Computed properties of Al2WMo (C2/m)

Al2WMo was modelled from Ta2WMo (C2/m; itself made from TaMo by substitution) by replacing Ta by Al.

Structure relaxed by r2SCAN in the program VASP. Relaxed separately: the machine-learned potential PET-OMat-S.

Computing times, on virtual CPUs of a shared server
Method | k-points | One run
r2SCAN (VASP) | 9×9×15 | not given
r2SCAN (GPAW) | 9×9×15 | 4 min on 8 CPUs
PET-OMat-S | n/a | under 1 s on 1 CPU
One run is the wall time to compute the 4-atom cell from scratch, at fixed geometry with those k-points, plus any analysis of its bands, orbitals and charges, which differs between methods.

The density of states is a broadened average over interpolated bands, and can be 20% or more from the value at the Fermi level itself. The Fermi velocity is from interpolated bands, which at times puts it 10 to 20% too low.

The crystal is monoclinic (C2/m). Its primitive cell in POSCAR format:
Al2WMo
1.0
2.7146 -4.2684 0.1137
2.7146 4.2684 0.1137
-0.8536 0 2.5797
Mo Al W
1 2 1
Direct
0 0 0
0.5 0 0.5
0 0.5 0.5
0.5 0.5 0

Property | Method and value
Formation energy (eV/atom) | r2SCAN gives −0.091, PET-OMat-S gives −0.051
Volume per atom (Å³) | r2SCAN gives 15.15, PET-OMat-S gives 15.38
Bulk modulus (GPa) | PET-OMat-S gives 183
Density of states at E_F (states/eV per atom) | r2SCAN gives 0.48
Mean Fermi velocity (10⁵ m/s) | r2SCAN gives 6.8

It has no band gap in r2SCAN, and the states at the Fermi level are mainly Mo d and W d.

At 0 K, PET-OMat-S finds no imaginary vibration in a supercell of 64 atoms.